Relaxed structures: Fe2Ni3Zn

One point defect at a time was put into Fe2Ni3Zn: Zn-on-Ni antisite (next to 8 Fe and 4 Ni); Fe-on-Ni antisite (next to 4 Fe, 4 Ni and 4 Zn). The perfect cell has 36 atoms. Its lattice was held, and the atoms relaxed.

Fe2Ni3Zn (Pmmm), spin-polarized, relaxed in PBEsol:
{"group": "Pmmm", "cell": {"a": 2.508, "b": 3.491, "c": 7.522}, "sites": [["Fe", "2q", 0, 0, 0.3399], ["Ni", "1h", 0.5, 0.5, 0.5], ["Ni", "2t", 0.5, 0.5, 0.1715], ["Zn", "1a", 0, 0, 0]]}

A neutral Zn-on-Ni antisite (next to 8 Fe and 4 Ni) in Fe2Ni3Zn (Pmmm), 36-atom cell, spin-polarized, relaxed in PBEsol:
{"group": "Cmmm", "cell": {"a": 6.982, "b": 15.044, "c": 7.525}, "sites": [["Fe", "8q", 0.2497, 0.0803, 0.5], ["Fe", "16r", 0.2461, 0.419, 0.1694], ["Ni", "2b", 0, 0.5, 0], ["Ni", "4i", 0, 0.1646, 0], ["Ni", "4i", 0, 0.3354, 0], ["Ni", "4k", 0, 0, 0.3348], ["Ni", "4l", 0, 0.5, 0.3344], ["Ni", "8n", 0, 0.1639, 0.3329], ["Ni", "8n", 0, 0.3354, 0.3337], ["Zn", "2a", 0, 0, 0], ["Zn", "4f", 0.25, 0.25, 0.5], ["Zn", "8m", 0.25, 0.25, 0.167]]}

A neutral Fe-on-Ni antisite (next to 4 Fe, 4 Ni and 4 Zn) in Fe2Ni3Zn (Pmmm), 36-atom cell, spin-polarized, relaxed in PBEsol:
{"group": "Amm2", "cell": {"a": 7.525, "b": 6.982, "c": 15.044}, "sites": [["Fe", "2a", 0, 0, 0.1613], ["Fe", "4e", 0.5, 0.2499, 0.9204], ["Fe", "4e", 0.5, 0.25, 0.5808], ["Fe", "8f", 0.1665, 0.2495, 0.9196], ["Fe", "8f", 0.1669, 0.2471, 0.5803], ["Ni", "2a", 0, 0, 0.3341], ["Ni", "2a", 0, 0, 0.4995], ["Ni", "2a", 0, 0, 0.6641], ["Ni", "2a", 0, 0, 0.8356], ["Ni", "2a", 0, 0, 0.9989], ["Ni", "4c", 0.3321, 0, 0.1643], ["Ni", "4c", 0.3327, 0, 0.0008], ["Ni", "4c", 0.3333, 0, 0.3358], ["Ni", "4c", 0.3335, 0, 0.4999], ["Ni", "4c", 0.3336, 0, 0.8363], ["Ni", "4c", 0.3342, 0, 0.6644], ["Zn", "4e", 0.5, 0.2493, 0.2503], ["Zn", "8f", 0.1674, 0.248, 0.7503]]}
